Relaxed structures: CoAgCu6

One point defect at a time was put into CoAgCu6: Co vacancy; Co-on-Cu antisite (next to 4 Co and 8 Cu); Co-on-Ag antisite. The perfect cell has 32 atoms. Its lattice was held, and the atoms relaxed.

CoAgCu6 (P4/mmm), spin-polarized, relaxed in r2SCAN:
{"group": "P4/mmm", "cell": {"a": 3.671, "c": 7.263}, "sites": [["Ag", "1a", 0, 0, 0], ["Co", "1b", 0, 0, 0.5], ["Cu", "1c", 0.5, 0.5, 0], ["Cu", "1d", 0.5, 0.5, 0.5], ["Cu", "4i", 0, 0.5, 0.2627]]}

A neutral Co vacancy in CoAgCu6 (P4/mmm), 32-atom cell, spin-polarized, relaxed in r2SCAN:
{"group": "I4/mmm", "cell": {"a": 7.342, "c": 14.526}, "sites": [["Ag", "4d", 0, 0.5, 0.25], ["Ag", "4e", 0, 0, 0.2506], ["Co", "2b", 0, 0, 0.5], ["Co", "4c", 0, 0.5, 0], ["Cu", "8f", 0.25, 0.25, 0.25], ["Cu", "8h", 0.2472, 0.2472, 0], ["Cu", "16n", 0, 0.2463, 0.1174], ["Cu", "16n", 0, 0.2509, 0.3824]]}

A neutral Co vacancy in CoAgCu6 (P4/mmm), 32-atom cell, spin-polarized, relaxed in PBEsol:
{"group": "I4/mmm", "cell": {"a": 7.28, "c": 14.383}, "sites": [["Ag", "4d", 0, 0.5, 0.25], ["Ag", "4e", 0, 0, 0.2493], ["Co", "2b", 0, 0, 0.5], ["Co", "4c", 0, 0.5, 0], ["Cu", "8f", 0.25, 0.25, 0.25], ["Cu", "8h", 0.2482, 0.2482, 0.5], ["Cu", "16n", 0, 0.2473, 0.1156], ["Cu", "16n", 0, 0.2507, 0.3822]]}

A neutral Co-on-Cu antisite (next to 4 Co and 8 Cu) in CoAgCu6 (P4/mmm), 32-atom cell, spin-polarized, relaxed in r2SCAN:
{"group": "I4/mmm", "cell": {"a": 7.342, "c": 14.526}, "sites": [["Ag", "8f", 0.25, 0.25, 0.25], ["Co", "2b", 0, 0, 0.5], ["Co", "8h", 0.2458, 0.2458, 0.5], ["Cu", "2a", 0, 0, 0], ["Cu", "4c", 0, 0.5, 0], ["Cu", "4d", 0, 0.5, 0.25], ["Cu", "4e", 0, 0, 0.2489], ["Cu", "16n", 0, 0.2495, 0.1178], ["Cu", "16n", 0, 0.2506, 0.3803]]}

A neutral Co-on-Cu antisite (next to 4 Co and 8 Cu) in CoAgCu6 (P4/mmm), 32-atom cell, spin-polarized, relaxed in PBEsol:
{"group": "I4/mmm", "cell": {"a": 7.28, "c": 14.383}, "sites": [["Ag", "8f", 0.25, 0.25, 0.25], ["Co", "2b", 0, 0, 0.5], ["Co", "8h", 0.2431, 0.2431, 0.5], ["Cu", "2a", 0, 0, 0], ["Cu", "4c", 0, 0.5, 0], ["Cu", "4d", 0, 0.5, 0.25], ["Cu", "4e", 0, 0, 0.2475], ["Cu", "16n", 0, 0.2491, 0.3805], ["Cu", "16n", 0, 0.2505, 0.1166]]}

A neutral Co-on-Ag antisite in CoAgCu6 (P4/mmm), 32-atom cell, spin-polarized, relaxed in r2SCAN:
{"group": "I4/mmm", "cell": {"a": 7.342, "c": 14.526}, "sites": [["Ag", "2b", 0, 0, 0.5], ["Ag", "4c", 0, 0.5, 0], ["Co", "2a", 0, 0, 0], ["Co", "4d", 0, 0.5, 0.25], ["Co", "4e", 0, 0, 0.2508], ["Cu", "8f", 0.25, 0.25, 0.25], ["Cu", "8h", 0.2434, 0.2434, 0], ["Cu", "16n", 0, 0.2447, 0.1289], ["Cu", "16n", 0, 0.2508, 0.3692]]}

A neutral Co-on-Ag antisite in CoAgCu6 (P4/mmm), 32-atom cell, spin-polarized, relaxed in PBEsol:
{"group": "I4/mmm", "cell": {"a": 7.28, "c": 14.383}, "sites": [["Ag", "2b", 0, 0, 0.5], ["Ag", "4c", 0, 0.5, 0], ["Co", "2a", 0, 0, 0], ["Co", "4d", 0, 0.5, 0.25], ["Co", "4e", 0, 0, 0.251], ["Cu", "8f", 0.25, 0.25, 0.25], ["Cu", "8h", 0.2425, 0.2425, 0], ["Cu", "16n", 0, 0.2441, 0.1294], ["Cu", "16n", 0, 0.2511, 0.3684]]}
